Relaxed structures: MoSeTe

One point defect at a time was put into MoSeTe: Se vacancy; Se interstitial. The perfect cell has 24 atoms. Its lattice was held, and the atoms relaxed.

A neutral Se vacancy in MoSeTe (P63mc), 24-atom cell, relaxed in rev-vdW-DF2 (VASP):
{"group": "P3m1", "cell": {"a": 6.837, "c": 13.496}, "sites": [["Mo", "1a", 0, 0, 0.7562], ["Mo", "1b", "1/3", "2/3", 0.2576], ["Mo", "3d", 0, 0.5, 0.7555], ["Mo", "3d", 0.3238, 0.1619, 0.2566], ["Se", "1b", "1/3", "2/3", 0.8756], ["Se", "3d", 0.0007, 0.5004, 0.3759], ["Se", "3d", 0.3338, 0.1669, 0.8758], ["Te", "1a", 0, 0, 0.1168], ["Te", "1b", "1/3", "2/3", 0.6165], ["Te", "3d", 0.3325, 0.1662, 0.6167], ["Te", "3d", 0.5023, 0.0046, 0.1198]]}

A neutral Se interstitial in MoSeTe (P63mc), 24-atom cell, relaxed in rev-vdW-DF2 (VASP):
{"group": "P3m1", "cell": {"a": 6.837, "c": 13.496}, "sites": [["Mo", "1a", 0, 0, 0.7838], ["Mo", "1b", "1/3", "2/3", 0.236], ["Mo", "3d", 0.0021, 0.5011, 0.7723], ["Mo", "3d", 0.33, 0.165, 0.239], ["Se", "1a", 0, 0, 0.3617], ["Se", "1b", "1/3", "2/3", 0.8909], ["Se", "1c", "2/3", "1/3", 0.4947], ["Se", "3d", 0.003, 0.5015, 0.3549], ["Se", "3d", 0.3403, 0.1702, 0.8934], ["Te", "1a", 0, 0, 0.1004], ["Te", "1b", "1/3", "2/3", 0.6305], ["Te", "3d", 0.3211, 0.1605, 0.6387], ["Te", "3d", 0.5005, 0.001, 0.1012]]}
